Relaxed structures: InAl3N3As

In strained InAl3N3As, one In atom in 4 was replaced by Zn or Sn. All runs used one cell of 32 atoms, in which the atoms and the lattice normal to the strained plane relaxed.

Zn substituting for In in InAl3N3As (P3m1), under +3% of biaxial strain in the (0001) plane (on the ordered crystal's own axes), 1 in 4, relaxed in PBEsol (VASP):
{"group": "P3m1", "cell": {"a": 6.961, "c": 11.073}, "sites": [["Al", "1a", 0, 0, 0.5609], ["Al", "1c", "2/3", "1/3", 0.2198], ["Al", "1c", "2/3", "1/3", 0.7523], ["Al", "3d", 0.0019, 0.5009, 0.5513], ["Al", "3d", 0.161, 0.3219, 0.2113], ["Al", "3d", 0.1653, 0.3306, 0.7551], ["As", "1a", 0, 0, 0.3328], ["As", "3d", 0.0076, 0.5038, 0.324], ["In", "3d", 0.0016, 0.5008, 0.9885], ["N", "1a", 0, 0, 0.7856], ["N", "1c", "2/3", "1/3", 0.0514], ["N", "1c", "2/3", "1/3", 0.5824], ["N", "3d", 0.159, 0.3181, 0.0434], ["N", "3d", 0.1678, 0.3356, 0.5847], ["N", "3d", 0.5006, 0.0013, 0.7892], ["Zn", "1a", 0, 0, 0.9802]]}

Sn substituting for In in InAl3N3As (P3m1), under +3% of biaxial strain in the (0001) plane (on the ordered crystal's own axes), 1 in 4, relaxed in PBEsol (VASP):
{"group": "P3m1", "cell": {"a": 6.961, "c": 11.286}, "sites": [["Al", "1a", 0, 0, 0.5451], ["Al", "1c", "2/3", "1/3", 0.2181], ["Al", "1c", "2/3", "1/3", 0.7494], ["Al", "3d", 0.1675, 0.335, 0.2211], ["Al", "3d", 0.168, 0.3359, 0.7491], ["Al", "3d", 0.5003, 0.0006, 0.5461], ["As", "1a", 0, 0, 0.3261], ["As", "3d", 0.501, 0.002, 0.3267], ["In", "3d", 0.0002, 0.5001, 0.9854], ["N", "1a", 0, 0, 0.7906], ["N", "1c", "2/3", "1/3", 0.0518], ["N", "1c", "2/3", "1/3", 0.5829], ["N", "3d", 0.0004, 0.5002, 0.7883], ["N", "3d", 0.1644, 0.3289, 0.0532], ["N", "3d", 0.1666, 0.3332, 0.5826], ["Sn", "1a", 0, 0, 0.9866]]}
